Relaxed structures: ZrAg5

In ZrAg5, one Ag atom in 20 (site 3 of 3) was replaced by Mg, Cu or Cd. All runs used one cell of 24 atoms, in which the atoms and the lattice relaxed.

ZrAg5 (P4/mmm), relaxed in r2SCAN:
{"group": "P4/mmm", "cell": {"a": 2.985, "c": 12.186}, "sites": [["Ag", "1d", 0.5, 0.5, 0.5], ["Ag", "2g", 0, 0, 0.3403], ["Ag", "2h", 0.5, 0.5, 0.1788], ["Zr", "1a", 0, 0, 0]]}

ZrAg5 (P4/mmm), relaxed in PBEsol:
{"group": "P4/mmm", "cell": {"a": 2.948, "c": 12.033}, "sites": [["Ag", "1d", 0.5, 0.5, 0.5], ["Ag", "2g", 0, 0, 0.3401], ["Ag", "2h", 0.5, 0.5, 0.1785], ["Zr", "1a", 0, 0, 0]]}

ZrAg5 (P4/mmm), relaxed in r2SCAN+rVV10:
{"group": "P4/mmm", "cell": {"a": 2.967, "c": 12.11}, "sites": [["Ag", "1d", 0.5, 0.5, 0.5], ["Ag", "2g", 0, 0, 0.3405], ["Ag", "2h", 0.5, 0.5, 0.1793], ["Zr", "1a", 0, 0, 0]]}

ZrAg5 (P4/mmm), relaxed in HSE06:
{"group": "P4/mmm", "cell": {"a": 2.994, "c": 12.342}, "sites": [["Ag", "1d", 0.5, 0.5, 0.5], ["Ag", "2g", 0, 0, 0.3394], ["Ag", "2h", 0.5, 0.5, 0.1772], ["Zr", "1a", 0, 0, 0]]}

Mg substituting for Ag (site 3 of 3) in ZrAg5 (P4/mmm), 1 in 20, relaxed in r2SCAN:
{"group": "I4mm", "cell": {"a": 5.959, "c": 24.567}, "sites": [["Ag", "2a", 0, 0, 0.0015], ["Ag", "2a", 0, 0, 0.1599], ["Ag", "2a", 0, 0, 0.4991], ["Ag", "2a", 0, 0, 0.6599], ["Ag", "2a", 0, 0, 0.8379], ["Ag", "4b", 0, 0.5, 0.0003], ["Ag", "4b", 0, 0.5, 0.1601], ["Ag", "4b", 0, 0.5, 0.3389], ["Ag", "8c", 0.2465, 0.2465, 0.9206], ["Ag", "8c", 0.2491, 0.2491, 0.5796], ["Mg", "2a", 0, 0, 0.3467], ["Zr", "8c", 0.2496, 0.2496, 0.7489]]}

Mg substituting for Ag (site 3 of 3) in ZrAg5 (P4/mmm), 1 in 20, relaxed in PBEsol:
{"group": "I4mm", "cell": {"a": 5.883, "c": 24.304}, "sites": [["Ag", "2a", 0, 0, 0.0017], ["Ag", "2a", 0, 0, 0.16], ["Ag", "2a", 0, 0, 0.4992], ["Ag", "2a", 0, 0, 0.6601], ["Ag", "2a", 0, 0, 0.8376], ["Ag", "4b", 0, 0.5, 0.0004], ["Ag", "4b", 0, 0.5, 0.1601], ["Ag", "4b", 0, 0.5, 0.3387], ["Ag", "8c", 0.2462, 0.2462, 0.9206], ["Ag", "8c", 0.249, 0.249, 0.5798], ["Mg", "2a", 0, 0, 0.3469], ["Zr", "8c", 0.2494, 0.2494, 0.7486]]}

Mg substituting for Ag (site 3 of 3) in ZrAg5 (P4/mmm), 1 in 20, relaxed in r2SCAN+rVV10:
{"group": "I4mm", "cell": {"a": 5.924, "c": 24.409}, "sites": [["Ag", "2a", 0, 0, 0.0015], ["Ag", "2a", 0, 0, 0.1596], ["Ag", "2a", 0, 0, 0.4992], ["Ag", "2a", 0, 0, 0.6596], ["Ag", "2a", 0, 0, 0.8382], ["Ag", "4b", 0, 0.5, 0.0003], ["Ag", "4b", 0, 0.5, 0.1598], ["Ag", "4b", 0, 0.5, 0.3392], ["Ag", "8c", 0.2466, 0.2466, 0.9207], ["Ag", "8c", 0.2491, 0.2491, 0.5795], ["Mg", "2a", 0, 0, 0.3468], ["Zr", "8c", 0.2496, 0.2496, 0.7489]]}

Mg substituting for Ag (site 3 of 3) in ZrAg5 (P4/mmm), 1 in 20, relaxed in HSE06:
{"group": "I4mm", "cell": {"a": 5.984, "c": 24.819}, "sites": [["Ag", "2a", 0, 0, 0.0014], ["Ag", "2a", 0, 0, 0.1608], ["Ag", "2a", 0, 0, 0.4993], ["Ag", "2a", 0, 0, 0.6606], ["Ag", "2a", 0, 0, 0.8372], ["Ag", "4b", 0, 0.5, 0.0003], ["Ag", "4b", 0, 0.5, 0.1608], ["Ag", "4b", 0, 0.5, 0.3381], ["Ag", "8c", 0.2467, 0.2467, 0.9201], ["Ag", "8c", 0.2493, 0.2493, 0.58], ["Mg", "2a", 0, 0, 0.3459], ["Zr", "8c", 0.2497, 0.2497, 0.749]]}

Cu substituting for Ag (site 3 of 3) in ZrAg5 (P4/mmm), 1 in 20, relaxed in r2SCAN:
{"group": "I4mm", "cell": {"a": 5.964, "c": 24.139}, "sites": [["Ag", "2a", 0, 0, 0.1614], ["Ag", "2a", 0, 0, 0.5007], ["Ag", "2a", 0, 0, 0.6616], ["Ag", "2a", 0, 0, 0.8407], ["Ag", "2a", 0, 0, 0.9973], ["Ag", "4b", 0, 0.5, 0.1616], ["Ag", "4b", 0, 0.5, 0.3399], ["Ag", "4b", 0, 0.5, 0.4991], ["Ag", "8c", 0.2436, 0.2436, 0.4181], ["Ag", "8c", 0.2488, 0.2488, 0.0798], ["Cu", "2a", 0, 0, 0.3363], ["Zr", "8c", 0.2481, 0.2481, 0.2523]]}

Cu substituting for Ag (site 3 of 3) in ZrAg5 (P4/mmm), 1 in 20, relaxed in PBEsol:
{"group": "I4mm", "cell": {"a": 5.885, "c": 23.886}, "sites": [["Ag", "2a", 0, 0, 0.1615], ["Ag", "2a", 0, 0, 0.5006], ["Ag", "2a", 0, 0, 0.6616], ["Ag", "2a", 0, 0, 0.8404], ["Ag", "2a", 0, 0, 0.9976], ["Ag", "4b", 0, 0.5, 0.1616], ["Ag", "4b", 0, 0.5, 0.3396], ["Ag", "4b", 0, 0.5, 0.4991], ["Ag", "8c", 0.2444, 0.2444, 0.4182], ["Ag", "8c", 0.249, 0.249, 0.0799], ["Cu", "2a", 0, 0, 0.3371], ["Zr", "8c", 0.2481, 0.2481, 0.252]]}

Cu substituting for Ag (site 3 of 3) in ZrAg5 (P4/mmm), 1 in 20, relaxed in r2SCAN+rVV10:
{"group": "I4mm", "cell": {"a": 5.926, "c": 24.0}, "sites": [["Ag", "2a", 0, 0, 0.1611], ["Ag", "2a", 0, 0, 0.5007], ["Ag", "2a", 0, 0, 0.6612], ["Ag", "2a", 0, 0, 0.8409], ["Ag", "2a", 0, 0, 0.9973], ["Ag", "4b", 0, 0.5, 0.1613], ["Ag", "4b", 0, 0.5, 0.3401], ["Ag", "4b", 0, 0.5, 0.4991], ["Ag", "8c", 0.2438, 0.2438, 0.4183], ["Ag", "8c", 0.2488, 0.2488, 0.0797], ["Cu", "2a", 0, 0, 0.3369], ["Zr", "8c", 0.2481, 0.2481, 0.2522]]}

Cu substituting for Ag (site 3 of 3) in ZrAg5 (P4/mmm), 1 in 20, relaxed in HSE06:
{"group": "I4mm", "cell": {"a": 5.983, "c": 24.462}, "sites": [["Ag", "2a", 0, 0, 0.1621], ["Ag", "2a", 0, 0, 0.5005], ["Ag", "2a", 0, 0, 0.6623], ["Ag", "2a", 0, 0, 0.8397], ["Ag", "2a", 0, 0, 0.9978], ["Ag", "4b", 0, 0.5, 0.1623], ["Ag", "4b", 0, 0.5, 0.3391], ["Ag", "4b", 0, 0.5, 0.4991], ["Ag", "8c", 0.2447, 0.2447, 0.4179], ["Ag", "8c", 0.2491, 0.2491, 0.0802], ["Cu", "2a", 0, 0, 0.3359], ["Zr", "8c", 0.2485, 0.2485, 0.252]]}

Cd substituting for Ag (site 3 of 3) in ZrAg5 (P4/mmm), 1 in 20, relaxed in r2SCAN:
{"group": "I4mm", "cell": {"a": 5.971, "c": 24.524}, "sites": [["Ag", "2a", 0, 0, 0.001], ["Ag", "2a", 0, 0, 0.1602], ["Ag", "2a", 0, 0, 0.5001], ["Ag", "2a", 0, 0, 0.66], ["Ag", "2a", 0, 0, 0.8383], ["Ag", "4b", 0, 0.5, 0.0005], ["Ag", "4b", 0, 0.5, 0.1601], ["Ag", "4b", 0, 0.5, 0.3391], ["Ag", "8c", 0.2473, 0.2473, 0.9209], ["Ag", "8c", 0.2497, 0.2497, 0.5797], ["Cd", "2a", 0, 0, 0.3423], ["Zr", "8c", 0.2493, 0.2493, 0.749]]}

Cd substituting for Ag (site 3 of 3) in ZrAg5 (P4/mmm), 1 in 20, relaxed in PBEsol:
{"group": "I4mm", "cell": {"a": 5.892, "c": 24.236}, "sites": [["Ag", "2a", 0, 0, 0.0011], ["Ag", "2a", 0, 0, 0.1603], ["Ag", "2a", 0, 0, 0.5], ["Ag", "2a", 0, 0, 0.6601], ["Ag", "2a", 0, 0, 0.8381], ["Ag", "4b", 0, 0.5, 0.0006], ["Ag", "4b", 0, 0.5, 0.1603], ["Ag", "4b", 0, 0.5, 0.3389], ["Ag", "8c", 0.2473, 0.2473, 0.9208], ["Ag", "8c", 0.2496, 0.2496, 0.5799], ["Cd", "2a", 0, 0, 0.3423], ["Zr", "8c", 0.2492, 0.2492, 0.7489]]}

Cd substituting for Ag (site 3 of 3) in ZrAg5 (P4/mmm), 1 in 20, relaxed in r2SCAN+rVV10:
{"group": "I4mm", "cell": {"a": 5.933, "c": 24.363}, "sites": [["Ag", "2a", 0, 0, 0.001], ["Ag", "2a", 0, 0, 0.1599], ["Ag", "2a", 0, 0, 0.5], ["Ag", "2a", 0, 0, 0.6597], ["Ag", "2a", 0, 0, 0.8386], ["Ag", "4b", 0, 0.5, 0.0005], ["Ag", "4b", 0, 0.5, 0.1598], ["Ag", "4b", 0, 0.5, 0.3394], ["Ag", "8c", 0.2473, 0.2473, 0.921], ["Ag", "8c", 0.2497, 0.2497, 0.5797], ["Cd", "2a", 0, 0, 0.3425], ["Zr", "8c", 0.2494, 0.2494, 0.749]]}

Cd substituting for Ag (site 3 of 3) in ZrAg5 (P4/mmm), 1 in 20, relaxed in HSE06:
{"group": "I4mm", "cell": {"a": 5.995, "c": 24.78}, "sites": [["Ag", "2a", 0, 0, 0.0008], ["Ag", "2a", 0, 0, 0.161], ["Ag", "2a", 0, 0, 0.5001], ["Ag", "2a", 0, 0, 0.6608], ["Ag", "2a", 0, 0, 0.8375], ["Ag", "4b", 0, 0.5, 0.0005], ["Ag", "4b", 0, 0.5, 0.1608], ["Ag", "4b", 0, 0.5, 0.3384], ["Ag", "8c", 0.2474, 0.2474, 0.9204], ["Ag", "8c", 0.2497, 0.2497, 0.5801], ["Cd", "2a", 0, 0, 0.3416], ["Zr", "8c", 0.2494, 0.2494, 0.7491]]}
